LiMnNiF6 (C2/c)

The starting structure is that of LiCdCrF6 (P-31c), with Cr replaced by Ni, and Cd replaced by Mn.

Method
VASP relaxed the atoms and the lattice in PBE+U, with PBE PAW potentials (Li_sv, F, Mn_pv, Ni_pv), a 520 eV cutoff, Gaussian smearing of 0.05 eV, U = 3.9 eV on Mn d, U = 6.2 eV on Ni d and 5×5×3 k-points along the computed cell's own vectors. r2SCAN was run once at that geometry, with no U, from the same starting spins. The spins are collinear and spin–orbit coupling is left out, so no moment has an orbital part. An atom's moment is the part within a sphere round it, so the atoms' moments needn't add up to the cell's. In a test, such moments on V to Ni lay typically 0.2 to 0.4 μB from measured ordered moments. In a test, a search of spin orders like the one below ended with antiparallel spins for three in four known antiferromagnets, and with parallel ones for seven in eight ferromagnets.

Computing times, on virtual CPUs of a shared server
Method | k-points | Work | Runs | Total CPU time
PBE+U (VASP) | 5×5×3 | 1 cell of 18 atoms, relaxed | 48 | 33 h
r2SCAN (VASP) | 5×5×3 | 1 cell of 18 atoms, fixed geometry | 1 | 1.8 h
A total includes any relaxation, mostly from another method's geometry, and further runs for band edges, spin states, other properties or references, whose cells and meshes can differ.

The PBE+U formation energy is against the pure elements, each relaxed by the same method but with no U on Mn or Ni. It includes the fitted corrections of Wang et al. (2021) that the Materials Project uses: −0.462 eV for each F, −1.668 eV for each Mn and −2.541 eV for each Ni. In a test on known compounds, such values lay typically 0.05 eV per atom from measured enthalpies, and over 0.18 in one case of ten. It doesn't show whether the crystal is stable against other compounds.

Structure
The crystal is monoclinic (C2/c). Its 18-atom cell in POSCAR format:
LiMnNiF6
1.0
5.0367 -0.0228 -0.0277
-2.5381 4.3505 -0.0277
-0.0496 -0.0859 9.026
Li F Mn Ni
2 12 2 2
Direct
0.3312 0.6652 0.749
0.6666 0.3298 0.249
0.6881 0.9931 0.6209
0.3096 0.0018 0.3771
0.9981 0.6509 0.6315
0.6857 0.6754 0.8746
0.9996 0.3441 0.3666
0.312 0.3195 0.1235
0.3209 0.3106 0.6235
0.0032 0.3082 0.8771
0.6768 0.6843 0.3746
0.9945 0.6868 0.1209
0.3455 0.9983 0.8666
0.6523 0.9967 0.1315
0.9989 0.9975 0.499
0.9989 0.9975 0.999
0.6711 0.3252 0.749
0.3266 0.6698 0.249

Spin moments in μB, in the same order of atoms:
PBE+U: 0.00 0.00 0.01 0.01 0.06 0.01 0.06 0.01 0.01 0.01 0.01 0.01 0.06 0.06 3.87 3.87 1.84 1.84
r2SCAN: 0.00 0.00 0.03 0.03 0.08 0.03 0.08 0.03 0.03 0.03 0.03 0.03 0.08 0.08 3.82 3.82 1.74 1.74

Results
Net spin moment of the 18-atom cell: PBE+U gives 12.00 μB, r2SCAN gives 12.00 μB
Formation energy: PBE+U gives −2.710 eV/atom
Volume: PBE+U gives 10.96 Å³ per atom

In PBE+U the state given has parallel spins, and a gap at the computed k-points. Its spins started with sizes of 5 μB on Mn and 3 μB on Ni. The crystal was first relaxed from a start with parallel spins, and two other patterns of signs were then tried at that geometry. The first state was taken further. The nearest other had antiparallel spins that don't cancel, with a net moment of 8.00 μB for this cell, and lay 18 meV per atom of Mn or Ni above it. An order that wasn't tried may lie lower. While the symmetry was kept, the lowest of these states had partly filled d levels and no gap. So it was relaxed again with no symmetry, which lets the d orbitals fill otherwise. That lowered it by 38 meV per atom, and gave the structure and values here. The orders weren't compared again. Any distortions of under 0.02 Å were then averaged out. The crystal started in the space group P-31c and ended in C2/c. That change may belong to this one state at 0 K, and need not be seen in a sample.